Magnetic moments of Ba2RuMnO6 (C2/m)

The starting structure is Materials Project mp-1228678.

VASP relaxed the atoms and the lattice in PBE+U, with PBE PAW potentials (O, Mn_pv, Ru_pv, Ba_sv_GW), a 520 eV cutoff, Gaussian smearing of 0.05 eV, U = 3.9 eV on Mn d and 5×5×2 k-points along the computed cell's own vectors. r2SCAN was run once at that geometry, with no U, from the same starting spins. The spins are collinear and spin–orbit coupling is left out, so no moment has an orbital part. An atom's moment is the part within a sphere round it, so the atoms' moments needn't add up to the cell's. In a test, such moments on V to Ni lay typically 0.2 to 0.4 μB from measured ordered moments. In a test, a search of spin orders like the one below ended with antiparallel spins for three in four known antiferromagnets, and with parallel ones for seven in eight ferromagnets.

Computing times, on virtual CPUs of a shared server
Method | k-points | Work | Runs | Total CPU time
PBE+U (VASP) | 5×5×2 | 1 cell of 30 atoms, relaxed | 15 | 24 h
r2SCAN (VASP) | 5×5×2 | 1 cell of 30 atoms, fixed geometry | 1 | 3.5 h
A total includes any relaxation, mostly from another method's geometry, and further runs for band edges, spin states, other properties or references, whose cells and meshes can differ.

In a metal, r2SCAN tends to overstate moments. The PBE+U formation energy is against the pure elements, each relaxed by the same method but with no U on Mn. It includes the fitted corrections of Wang et al. (2021) that the Materials Project uses: −0.687 eV for each O and −1.668 eV for each Mn. In a test on known compounds, such values lay typically 0.05 eV per atom from measured enthalpies, and over 0.18 in one case of ten. It doesn't show whether the crystal is stable against other compounds.

The crystal is monoclinic (C2/m). Its 30-atom cell in POSCAR format:
Ba2RuMnO6
1.0
5.0031 -2.9139 0.0454
5.0031 2.9139 0.0454
-0.2684 0 14.2838
O Mn Ru Ba
18 3 3 6
Direct
0.1837 0.1837 0.426
0.1845 0.6652 0.4075
0.6652 0.1845 0.4075
0.8163 0.8163 0.574
0.8155 0.3348 0.5925
0.3348 0.8155 0.5925
0.8393 0.8393 0.9168
0.846 0.3241 0.9232
0.3241 0.846 0.9232
0.1607 0.1607 0.0832
0.154 0.6759 0.0768
0.6759 0.154 0.0768
0.4752 0.4752 0.2394
0.4769 0.0224 0.2555
0.0224 0.4769 0.2555
0.5248 0.5248 0.7606
0.5231 0.9776 0.7445
0.9776 0.5231 0.7445
0.6707 0.6707 0.8479
0.3293 0.3293 0.1521
0 0 0.5
0.3313 0.3313 0.3421
0.6687 0.6687 0.6579
0 0 0
0.6682 0.6682 0.406
0.3318 0.3318 0.594
0.3364 0.3364 0.9077
0.6636 0.6636 0.0923
0.9965 0.9965 0.2469
0.0035 0.0035 0.7531

Spin moments in μB, in the same order of atoms:
PBE+U: −0.12 −0.12 −0.12 −0.12 −0.12 −0.12 −0.09 −0.12 −0.12 −0.09 −0.12 −0.12 −0.09 −0.09 −0.09 −0.09 −0.09 −0.09 3.76 3.76 4.45 −1.43 −1.43 −1.75 −0.01 −0.01 −0.01 −0.01 −0.01 −0.01
r2SCAN: −0.17 −0.17 −0.17 −0.17 −0.17 −0.17 −0.07 −0.12 −0.12 −0.07 −0.12 −0.12 −0.07 −0.09 −0.09 −0.07 −0.09 −0.09 3.42 3.42 4.14 −1.83 −1.83 −1.81 −0.01 −0.01 0.00 0.00 0.00 0.00

Property | Method and value
Net spin moment of the 30-atom cell | PBE+U gives 4.97 μB, r2SCAN gives 3.00 μB
Formation energy | PBE+U gives −2.389 eV/atom
Volume | PBE+U gives 13.88 Å³ per atom

In PBE+U the state given has antiparallel spins that don't cancel, and no gap or one of under 0.1 eV. Its spins started with sizes of 5 μB on Mn and 2 μB on Ru. The crystal was first relaxed from a start with parallel spins, and two other patterns of signs were then tried at that geometry. The lower lay 81 meV per atom of Mn or Ru below the first state, so it was relaxed in its turn and is the one given. The first had parallel spins, with a net moment of 21.00 μB for this cell. An order that wasn't tried may lie lower. The relaxation kept the symmetry of the atoms and their starting spins. Any distortions of under 0.02 Å were then averaged out. r2SCAN reached another spin state than PBE+U did.